Relaxed structures: MnFe4Al3

A uniaxial stress strained MnFe4Al3 along [001]. Positive strain is tensile. The atoms and the rest of the lattice relaxed, so that the only stress is the imposed one.

MnFe4Al3 (P4/mmm), spin-polarized, relaxed in LDA (our DFT code) (doubtful):
{"group": "P4/mmm", "cell": {"a": 2.776, "c": 11.247}, "sites": [["Al", "1b", 0, 0, 0.5], ["Al", "2g", 0, 0, 0.2494], ["Fe", "2h", 0.5, 0.5, 0.1165], ["Fe", "2h", 0.5, 0.5, 0.3743], ["Mn", "1a", 0, 0, 0]]}

MnFe4Al3 (P4/mmm), spin-polarized, relaxed in r2SCAN (our DFT code) (doubtful):
{"group": "P4/mmm", "cell": {"a": 3.074, "c": 10.715}, "sites": [["Al", "1b", 0, 0, 0.5], ["Al", "2g", 0, 0, 0.2464], ["Fe", "2h", 0.5, 0.5, 0.1229], ["Fe", "2h", 0.5, 0.5, 0.3778], ["Mn", "1a", 0, 0, 0]]}

MnFe4Al3 (P4/mmm), spin-polarized, relaxed in HISS (our DFT code) (doubtful):
{"group": "P4/mmm", "cell": {"a": 3.172, "c": 11.123}, "sites": [["Al", "1b", 0, 0, 0.5], ["Al", "2g", 0, 0, 0.2487], ["Fe", "2h", 0.5, 0.5, 0.1313], ["Fe", "2h", 0.5, 0.5, 0.3785], ["Mn", "1a", 0, 0, 0]]}

MnFe4Al3 (P4/mmm), spin-polarized, relaxed in HSE06 (our DFT code) (doubtful):
{"group": "P4/mmm", "cell": {"a": 3.16, "c": 11.072}, "sites": [["Al", "1b", 0, 0, 0.5], ["Al", "2g", 0, 0, 0.248], ["Fe", "2h", 0.5, 0.5, 0.1309], ["Fe", "2h", 0.5, 0.5, 0.3785], ["Mn", "1a", 0, 0, 0]]}

MnFe4Al3 (P4/mmm), -2% uniaxial strain along [001], spin-polarized, relaxed in PBEsol (VASP) (doubtful: the run may have ended in a false, metastable or unconverged electronic or spin state):
{"group": "P4/mmm", "cell": {"a": 2.822, "c": 11.16}, "sites": [["Al", "1b", 0, 0, 0.5], ["Al", "2g", 0, 0, 0.2496], ["Fe", "2h", 0.5, 0.5, 0.1172], ["Fe", "2h", 0.5, 0.5, 0.3741], ["Mn", "1a", 0, 0, 0]]}

MnFe4Al3 (P4/mmm), -2% uniaxial strain along [001], spin-polarized, relaxed in LDA (our DFT code) (doubtful):
{"group": "P4/mmm", "cell": {"a": 2.794, "c": 11.022}, "sites": [["Al", "1b", 0, 0, 0.5], ["Al", "2g", 0, 0, 0.2495], ["Fe", "2h", 0.5, 0.5, 0.1171], ["Fe", "2h", 0.5, 0.5, 0.3743], ["Mn", "1a", 0, 0, 0]]}

MnFe4Al3 (P4/mmm), -2% uniaxial strain along [001], spin-polarized, relaxed in r2SCAN (our DFT code) (doubtful):
{"group": "P4/mmm", "cell": {"a": 3.074, "c": 10.731}, "sites": [["Al", "1b", 0, 0, 0.5], ["Al", "2g", 0, 0, 0.2464], ["Fe", "2h", 0.5, 0.5, 0.123], ["Fe", "2h", 0.5, 0.5, 0.3777], ["Mn", "1a", 0, 0, 0]]}

MnFe4Al3 (P4/mmm), -2% uniaxial strain along [001], spin-polarized, relaxed in HISS (our DFT code) (doubtful):
{"group": "P4/mmm", "cell": {"a": 3.156, "c": 11.388}, "sites": [["Al", "1b", 0, 0, 0.5], ["Al", "2g", 0, 0, 0.2495], ["Fe", "2h", 0.5, 0.5, 0.1319], ["Fe", "2h", 0.5, 0.5, 0.3787], ["Mn", "1a", 0, 0, 0]]}

MnFe4Al3 (P4/mmm), -2% uniaxial strain along [001], spin-polarized, relaxed in HSE06 (our DFT code) (doubtful):
{"group": "P4/mmm", "cell": {"a": 3.132, "c": 11.575}, "sites": [["Al", "1b", 0, 0, 0.5], ["Al", "2g", 0, 0, 0.25], ["Fe", "2h", 0.5, 0.5, 0.132], ["Fe", "2h", 0.5, 0.5, 0.3789], ["Mn", "1a", 0, 0, 0]]}

MnFe4Al3 (P4/mmm), -1% uniaxial strain along [001], spin-polarized, relaxed in PBEsol (VASP) (doubtful: the run may have ended in a false, metastable or unconverged electronic or spin state):
{"group": "P4/mmm", "cell": {"a": 2.813, "c": 11.274}, "sites": [["Al", "1b", 0, 0, 0.5], ["Al", "2g", 0, 0, 0.2495], ["Fe", "2h", 0.5, 0.5, 0.1169], ["Fe", "2h", 0.5, 0.5, 0.3741], ["Mn", "1a", 0, 0, 0]]}

MnFe4Al3 (P4/mmm), -1% uniaxial strain along [001], spin-polarized, relaxed in LDA (our DFT code) (doubtful):
{"group": "P4/mmm", "cell": {"a": 2.785, "c": 11.135}, "sites": [["Al", "1b", 0, 0, 0.5], ["Al", "2g", 0, 0, 0.2494], ["Fe", "2h", 0.5, 0.5, 0.1168], ["Fe", "2h", 0.5, 0.5, 0.3743], ["Mn", "1a", 0, 0, 0]]}

MnFe4Al3 (P4/mmm), -1% uniaxial strain along [001], spin-polarized, relaxed in r2SCAN (our DFT code) (doubtful):
{"group": "P4/mmm", "cell": {"a": 3.066, "c": 10.84}, "sites": [["Al", "1b", 0, 0, 0.5], ["Al", "2g", 0, 0, 0.2465], ["Fe", "2h", 0.5, 0.5, 0.1228], ["Fe", "2h", 0.5, 0.5, 0.3776], ["Mn", "1a", 0, 0, 0]]}

MnFe4Al3 (P4/mmm), -1% uniaxial strain along [001], spin-polarized, relaxed in HISS (our DFT code) (doubtful):
{"group": "P4/mmm", "cell": {"a": 3.147, "c": 11.504}, "sites": [["Al", "1b", 0, 0, 0.5], ["Al", "2g", 0, 0, 0.25], ["Fe", "2h", 0.5, 0.5, 0.1325], ["Fe", "2h", 0.5, 0.5, 0.3789], ["Mn", "1a", 0, 0, 0]]}

MnFe4Al3 (P4/mmm), -1% uniaxial strain along [001], spin-polarized, relaxed in HSE06 (our DFT code) (doubtful):
{"group": "P4/mmm", "cell": {"a": 3.124, "c": 11.693}, "sites": [["Al", "1b", 0, 0, 0.5], ["Al", "2g", 0, 0, 0.2504], ["Fe", "2h", 0.5, 0.5, 0.1323], ["Fe", "2h", 0.5, 0.5, 0.379], ["Mn", "1a", 0, 0, 0]]}

MnFe4Al3 (P4/mmm), +1% uniaxial strain along [001], spin-polarized, relaxed in PBEsol (VASP) (doubtful: the run may have ended in a false, metastable or unconverged electronic or spin state):
{"group": "P4/mmm", "cell": {"a": 2.795, "c": 11.502}, "sites": [["Al", "1b", 0, 0, 0.5], ["Al", "2g", 0, 0, 0.2494], ["Fe", "2h", 0.5, 0.5, 0.1164], ["Fe", "2h", 0.5, 0.5, 0.3742], ["Mn", "1a", 0, 0, 0]]}

MnFe4Al3 (P4/mmm), +1% uniaxial strain along [001], spin-polarized, relaxed in LDA (our DFT code) (doubtful):
{"group": "P4/mmm", "cell": {"a": 2.767, "c": 11.36}, "sites": [["Al", "1b", 0, 0, 0.5], ["Al", "2g", 0, 0, 0.2493], ["Fe", "2h", 0.5, 0.5, 0.1163], ["Fe", "2h", 0.5, 0.5, 0.3744], ["Mn", "1a", 0, 0, 0]]}

MnFe4Al3 (P4/mmm), +1% uniaxial strain along [001], spin-polarized, relaxed in r2SCAN (our DFT code) (doubtful):
{"group": "P4/mmm", "cell": {"a": 3.052, "c": 11.059}, "sites": [["Al", "1b", 0, 0, 0.5], ["Al", "2g", 0, 0, 0.2473], ["Fe", "2h", 0.5, 0.5, 0.1232], ["Fe", "2h", 0.5, 0.5, 0.3777], ["Mn", "1a", 0, 0, 0]]}

MnFe4Al3 (P4/mmm), +1% uniaxial strain along [001], spin-polarized, relaxed in HISS (our DFT code) (doubtful):
{"group": "P4/mmm", "cell": {"a": 3.132, "c": 11.737}, "sites": [["Al", "1b", 0, 0, 0.5], ["Al", "2g", 0, 0, 0.2509], ["Fe", "2h", 0.5, 0.5, 0.1332], ["Fe", "2h", 0.5, 0.5, 0.3794], ["Mn", "1a", 0, 0, 0]]}

MnFe4Al3 (P4/mmm), +1% uniaxial strain along [001], spin-polarized, relaxed in HSE06 (our DFT code) (doubtful):
{"group": "P4/mmm", "cell": {"a": 3.109, "c": 11.929}, "sites": [["Al", "1b", 0, 0, 0.5], ["Al", "2g", 0, 0, 0.2513], ["Fe", "2h", 0.5, 0.5, 0.1328], ["Fe", "2h", 0.5, 0.5, 0.3794], ["Mn", "1a", 0, 0, 0]]}

MnFe4Al3 (P4/mmm), +2% uniaxial strain along [001], spin-polarized, relaxed in PBEsol (VASP) (doubtful: the run may have ended in a false, metastable or unconverged electronic or spin state):
{"group": "P4/mmm", "cell": {"a": 2.786, "c": 11.616}, "sites": [["Al", "1b", 0, 0, 0.5], ["Al", "2g", 0, 0, 0.2493], ["Fe", "2h", 0.5, 0.5, 0.1162], ["Fe", "2h", 0.5, 0.5, 0.3741], ["Mn", "1a", 0, 0, 0]]}

MnFe4Al3 (P4/mmm), +2% uniaxial strain along [001], spin-polarized, relaxed in LDA (our DFT code) (doubtful):
{"group": "P4/mmm", "cell": {"a": 2.758, "c": 11.472}, "sites": [["Al", "1b", 0, 0, 0.5], ["Al", "2g", 0, 0, 0.2492], ["Fe", "2h", 0.5, 0.5, 0.1162], ["Fe", "2h", 0.5, 0.5, 0.3744], ["Mn", "1a", 0, 0, 0]]}

MnFe4Al3 (P4/mmm), +2% uniaxial strain along [001], spin-polarized, relaxed in r2SCAN (our DFT code) (doubtful):
{"group": "P4/mmm", "cell": {"a": 3.045, "c": 11.169}, "sites": [["Al", "1b", 0, 0, 0.5], ["Al", "2g", 0, 0, 0.2477], ["Fe", "2h", 0.5, 0.5, 0.1234], ["Fe", "2h", 0.5, 0.5, 0.3777], ["Mn", "1a", 0, 0, 0]]}

MnFe4Al3 (P4/mmm), +2% uniaxial strain along [001], spin-polarized, relaxed in HISS (our DFT code) (doubtful):
{"group": "P4/mmm", "cell": {"a": 3.125, "c": 11.853}, "sites": [["Al", "1b", 0, 0, 0.5], ["Al", "2g", 0, 0, 0.2514], ["Fe", "2h", 0.5, 0.5, 0.1336], ["Fe", "2h", 0.5, 0.5, 0.3798], ["Mn", "1a", 0, 0, 0]]}

MnFe4Al3 (P4/mmm), +2% uniaxial strain along [001], other dimensions held, spin-polarized, relaxed in PBEsol (VASP) (doubtful: the run may have ended in a false, metastable or unconverged electronic or spin state):
{"group": "P4/mmm", "cell": {"a": 2.806, "c": 11.616}, "sites": [["Al", "1b", 0, 0, 0.5], ["Al", "2g", 0, 0, 0.2492], ["Fe", "2h", 0.5, 0.5, 0.1161], ["Fe", "2h", 0.5, 0.5, 0.3741], ["Mn", "1a", 0, 0, 0]]}

MnFe4Al3 (P4/mmm), +2% uniaxial strain along [001], other dimensions held, spin-polarized, relaxed in LDA (our DFT code) (doubtful: the cells may be in different spin or electronic states, so their differences needn't come from the stated change):
{"group": "P4/mmm", "cell": {"a": 2.776, "c": 11.472}, "sites": [["Al", "1b", 0, 0, 0.5], ["Al", "2g", 0, 0, 0.2495], ["Fe", "2h", 0.5, 0.5, 0.1159], ["Fe", "2h", 0.5, 0.5, 0.3742], ["Mn", "1a", 0, 0, 0]]}

MnFe4Al3 (P4/mmm), +2% uniaxial strain along [001], other dimensions held, spin-polarized, relaxed in r2SCAN (our DFT code) (doubtful):
{"group": "P4/mmm", "cell": {"a": 2.975, "c": 11.169}, "sites": [["Al", "1b", 0, 0, 0.5], ["Al", "2g", 0, 0, 0.248], ["Fe", "2h", 0.5, 0.5, 0.124], ["Fe", "2h", 0.5, 0.5, 0.3743], ["Mn", "1a", 0, 0, 0]]}

MnFe4Al3 (P4/mmm), +2% uniaxial strain along [001], other dimensions held, spin-polarized, relaxed in HSE06 (our DFT code) (doubtful):
{"group": "P4/mmm", "cell": {"a": 2.972, "c": 12.047}, "sites": [["Al", "1b", 0, 0, 0.5], ["Al", "2g", 0, 0, 0.2672], ["Fe", "2h", 0.5, 0.5, 0.138], ["Fe", "2h", 0.5, 0.5, 0.3855], ["Mn", "1a", 0, 0, 0]]}
